Crystal record: MnGeS2 (Pmmm)

MnGeS2 was derived from MnGeSe2 (P4/mmm; itself made from MnGeTe2 by substitution) by replacing Se by S.

VASP relaxed the cell in PBEsol, with PBE PAW potentials (S, Mn_pv, Ge_d), a 500 eV cutoff, Gaussian smearing of 0.02 eV. That geometry also served for all-electron LDA (FLEUR). A copy was also relaxed with the machine-learned potential PET-OMat-S.

Computing times, on virtual CPUs of a shared server
Method | k-points | One run
PBEsol (VASP) | 7×5×5 | not given
LDA (FLEUR) | 7×5×5 | 4.5 min on 4 CPUs
rSCAN (GPAW) | 7×5×5 | not given
HSE06 (VASP) | 4×3×3 | not given
PET-OMat-S | n/a | under 1 s on 1 CPU
One run is the wall time to compute the 8-atom cell from scratch, at fixed geometry with those k-points, plus any analysis of its bands, orbitals and charges, which differs between methods.

To within 0.02 Å, the relaxed crystal has the higher symmetry P4/mmm. In a test of crystals so near a higher symmetry, about one in twenty had stopped over 1 meV per atom short of its minimum. The formation energy's elemental references include antiferromagnetic fcc Mn and the S8 molecule. Bulk MnGeS2 was computed with one antiparallel order, which can lower its symmetry. At its relaxed geometry under PBEsol, the parallel order ends about 175 meV per magnetic atom higher, and no other order was tried.

The crystal is orthorhombic (Pmmm). Its 8-atom cell in extended XYZ format, in Å:
8
Lattice="0 0 -3.6739 2.0717 -5.9643 0 -6.3138 -0.0013 0" pbc="T T T"
Mn 1.036 -2.982 -1.837
Mn -3.157 -0.001 -1.837
Ge 0 0 0
Ge -2.121 -2.983 0
S -0.025 -4.474 0
S -3.182 -4.474 -1.837
S -4.217 -1.492 0
S -1.061 -1.491 -1.837

Mn has 6 S at 2.57 to 2.59 Å; Ge has 6 S at 2.57 to 2.59 Å.

Property | Method and value
Band gap (eV) | PBEsol gives 0.00, LDA gives 0.14
Formation energy (eV/atom) | PBEsol gives −0.378, PET-OMat-S gives −0.342
Volume per atom (Å³) | PBEsol gives 17.30, PET-OMat-S gives 18.56
Bulk modulus (GPa) | PET-OMat-S gives 64

It has no band gap in PBEsol.

At 0 K, PET-OMat-S finds it unstable, with imaginary vibration at the zone centre (down to 52i cm⁻¹).